Relaxed structures: Ga2AsSb

In Ga2AsSb, every As atom was replaced by N or P. Each began in the structure of Ga2AsSb, and the atoms and the lattice relaxed within its symmetry.

Ga2PSb (R3m), relaxed in PBEsol (VASP):
{"group": "R3m", "cell": {"a": 4.087, "c": 40.156}, "sites": [["Ga", "3a", 0, 0, 0.0073], ["Ga", "3a", 0, 0, 0.2496], ["Ga", "3a", 0, 0, 0.4924], ["Ga", "3a", 0, 0, 0.75], ["P", "3a", 0, 0, 0.434], ["P", "3a", 0, 0, 0.6911], ["Sb", "3a", 0, 0, 0.1844], ["Sb", "3a", 0, 0, 0.9413]]}

Ga2PSb (R3m), held on the lattice of Ga2AsSb, relaxed in PBEsol (VASP):
{"group": "R3m", "cell": {"a": 4.171, "c": 40.84}, "sites": [["Ga", "3a", 0, 0, 0.25], ["Ga", "3a", 0, 0, 0.5074], ["Ga", "3a", 0, 0, 0.7504], ["Ga", "3a", 0, 0, 0.9929], ["P", "3a", 0, 0, 0.3088], ["P", "3a", 0, 0, 0.5657], ["Sb", "3a", 0, 0, 0.059], ["Sb", "3a", 0, 0, 0.8158]]}
